Relaxed structures: Sc2InN3

A uniaxial stress strained Sc2InN3 along [001]. Positive strain is tensile. The atoms and the rest of the lattice relaxed, so that the only stress is the imposed one.

Sc2InN3 (I4/mmm), -0.75% uniaxial strain along [001], relaxed in PBE (VASP):
{"group": "I4/mmm", "cell": {"a": 3.243, "c": 13.729}, "sites": [["In", "2a", 0, 0, 0], ["N", "2b", 0, 0, 0.5], ["N", "4e", 0, 0, 0.1716], ["Sc", "4e", 0, 0, 0.3319]]}

Sc2InN3 (I4/mmm), -1.5% uniaxial strain along [001], relaxed in PBE (VASP):
{"group": "I4/mmm", "cell": {"a": 3.25, "c": 13.625}, "sites": [["In", "2a", 0, 0, 0], ["N", "2b", 0, 0, 0.5], ["N", "4e", 0, 0, 0.1715], ["Sc", "4e", 0, 0, 0.3321]]}

Sc2InN3 (I4/mmm), -2.25% uniaxial strain along [001], relaxed in PBE (VASP):
{"group": "I4/mmm", "cell": {"a": 3.257, "c": 13.521}, "sites": [["In", "2a", 0, 0, 0], ["N", "2b", 0, 0, 0.5], ["N", "4e", 0, 0, 0.1713], ["Sc", "4e", 0, 0, 0.3323]]}

Sc2InN3 (I4/mmm), -2.25% uniaxial strain along [001], other dimensions held, relaxed in PBE (VASP):
{"group": "I4/mmm", "cell": {"a": 3.236, "c": 13.521}, "sites": [["In", "2a", 0, 0, 0], ["N", "2b", 0, 0, 0.5], ["N", "4e", 0, 0, 0.1713], ["Sc", "4e", 0, 0, 0.3323]]}
